La4Fe7Si6 (Im-3m)

The starting structure is that of Er4Os7Ge6 (Im-3m), with Os replaced by Fe, Er replaced by La, and Ge replaced by Si.

Method
VASP relaxed the atoms and the lattice in PBE, with PBE PAW potentials (Si, Fe_pv, La), a 520 eV cutoff, Gaussian smearing of 0.1 eV and 5×5×5 k-points along the computed cell's own vectors. The spins are collinear and spin–orbit coupling is left out, so no moment has an orbital part. An atom's moment is the part within a sphere round it, so the atoms' moments needn't add up to the cell's. In a test, such moments on V to Ni lay typically 0.2 to 0.4 μB from measured ordered moments. In a test, a search of spin orders like the one below ended with antiparallel spins for three in four known antiferromagnets, and with parallel ones for seven in eight ferromagnets.

Computing times, on virtual CPUs of a shared Intel Xeon server
Method | k-points | Work | Runs | Total CPU time
PBE (VASP) | 5×5×5 | 1 cell of 17 atoms, relaxed | 6 | 3.3 h
A total includes any relaxation, mostly from another method's geometry, and further runs for band edges, spin states, other properties or references, whose cells and meshes can differ.

The PBE formation energy is against the pure elements, each relaxed by the same method, and has no fitted corrections. In a test on known compounds, such values lay typically 0.05 eV per atom from measured enthalpies, and over 0.18 in one case of ten. It doesn't show whether the crystal is stable against other compounds.

Structure
The crystal is cubic (Im-3m). Its 17-atom cell in extended XYZ format, in Å:
17
Lattice="-4.1998 4.1998 4.1998 4.1998 -4.1998 4.1998 4.1998 4.1998 -4.1998" pbc="T T T"
Si 0 0 5.444
Si 0 2.956 0
Si 2.956 0 0
Si 0 0 2.956
Si 0 5.444 0
Si 5.444 0 0
Fe 0 4.2 2.1
Fe 0 2.1 4.2
Fe 2.1 4.2 0
Fe 4.2 2.1 0
Fe 4.2 0 2.1
Fe 2.1 0 4.2
Fe 0 0 0
La 2.1 2.1 -2.1
La 2.1 -2.1 2.1
La -2.1 2.1 2.1
La 2.1 2.1 2.1

Spin moments in μB, in the same order of atoms:
PBE: −0.02 −0.02 −0.02 −0.02 −0.02 −0.02 1.31 1.31 1.31 1.31 1.31 1.31 −2.74 −0.11 −0.11 −0.11 −0.11

Results
Net spin moment of the 17-atom cell: PBE gives 4.05 μB
Formation energy: PBE gives −0.307 eV/atom
Volume: PBE gives 17.43 Å³ per atom

In PBE the state given has antiparallel spins that don't cancel, and no gap or one of under 0.1 eV. Its spins started with sizes of 3 μB on Fe. The crystal was first relaxed from a start with parallel spins, and two other patterns of signs were then tried at that geometry. The lower lay 50 meV per atom of Fe below the first state, so it was relaxed in its turn and is the one given. The first had parallel spins, with a net moment of 9.36 μB for this cell. An order that wasn't tried may lie lower. The relaxation kept the symmetry of the atoms and their starting spins. Any distortions of under 0.02 Å were then averaged out.